Trigonal TiMo3S4Se4 from first principles

The starting structure is that of MoS2 (P6_3/mmc), with 1/2 of the S replaced by Se and 1/4 of the Mo replaced by Ti in one ordered arrangement.

The geometry is from r2SCAN+D3(BJ) (our DFT code, 500 eV cutoff) under symmetry constraints. Single-point runs followed with the hybrid HSE06+D3(BJ) (our DFT code) and r2SCAN+rVV10 (VASP). Values from rVV10 (our DFT code) follow a separate relaxation.

Computing times, on virtual CPUs of a shared AMD EPYC server
Method | k-points | One run
r2SCAN+D3(BJ) (our DFT code) | 11×11×1 | 48 s on 1 CPU
r2SCAN+D3(BJ) (VASP) | 11×11×1 | not given
rVV10 (our DFT code) | 11×11×1 | 29 s on 1 CPU
r2SCAN+rVV10 (VASP) | 11×11×1 | not given
HSE06+D3(BJ) (our DFT code) | 10×10×1 | 85 s on 4 CPUs
HISS (our DFT code) | 10×10×1 | 1.8 min on 4 CPUs
One run is the wall time to compute the 12-atom cell from scratch, at fixed geometry with those k-points, plus any analysis of its bands, orbitals and charges, which differs between methods.

The formation energy's elemental references include the S8 molecule. The density of states is a broadened average over interpolated bands, and can be 20% or more from the value at the Fermi level itself. A review of the runs doubts the band gap from r2SCAN+D3(BJ) (our DFT code), as the smearing may have much effect on the result.

The crystal is trigonal (P3m1). Its primitive cell in extended XYZ format, in Å:
12
Lattice="3.2715 0 0 -1.6358 2.8332 0 0 0 25.2169" pbc="T T T"
S 1.636 0.944 7.858
S 0 1.889 1.552
S 1.636 0.944 20.481
S 0 1.889 17.443
Ti 0 1.889 21.938
Se 0 1.889 4.736
Se 1.636 0.944 11.044
Se 1.636 0.944 23.635
Se 0 1.889 14.258
Mo 1.636 0.944 3.059
Mo 0 1.889 9.366
Mo 1.636 0.944 15.934

Property | r2SCAN+D3(BJ) | HSE06+D3(BJ) | rVV10 | r2SCAN+rVV10
Band gap (eV) | 0.02 | 0.33 | 0.00 | 0.00
Formation energy (eV/atom) | −0.987 | n/a | −0.852 | n/a
Volume per atom (Å³) | 19.48 | n/a | 20.21 | n/a
Density of states within 0.4 eV of E_F (states/eV per atom) | n/a | n/a | 0.17 | 0.13